Relaxed structures: Zr2VCN2

In Zr2VCN2, every V atom was replaced by Nb or Hf. Each began in the structure of Zr2VCN2, and the atoms and the lattice relaxed within its symmetry.

Zr2VCN2 (P-3m1), relaxed in PBEsol (doubtful):
{"group": "P-3m1", "cell": {"a": 3.164, "c": 7.58}, "sites": [["C", "1b", 0, 0, 0.5], ["N", "2d", "1/3", "2/3", 0.8554], ["V", "1a", 0, 0, 0], ["Zr", "2d", "1/3", "2/3", 0.3203]]}

Zr2HfCN2 (P-3m1), relaxed in r2SCAN:
{"group": "P-3m1", "cell": {"a": 3.264, "c": 7.989}, "sites": [["C", "1b", 0, 0, 0.5], ["Hf", "1a", 0, 0, 0], ["N", "2d", "1/3", "2/3", 0.8461], ["Zr", "2d", "1/3", "2/3", 0.3368]]}

Zr2NbCN2 (P-3m1), held on the lattice of Zr2VCN2, relaxed in r2SCAN:
{"group": "P-3m1", "cell": {"a": 3.192, "c": 7.631}, "sites": [["C", "1b", 0, 0, 0.5], ["N", "2d", "1/3", "2/3", 0.8436], ["Nb", "1a", 0, 0, 0], ["Zr", "2d", "1/3", "2/3", 0.3279]]}

Zr2NbCN2 (P-3m1), held on the lattice of Zr2VCN2, relaxed in PBEsol:
{"group": "P-3m1", "cell": {"a": 3.164, "c": 7.58}, "sites": [["C", "1b", 0, 0, 0.5], ["N", "2d", "1/3", "2/3", 0.8438], ["Nb", "1a", 0, 0, 0], ["Zr", "2d", "1/3", "2/3", 0.3276]]}
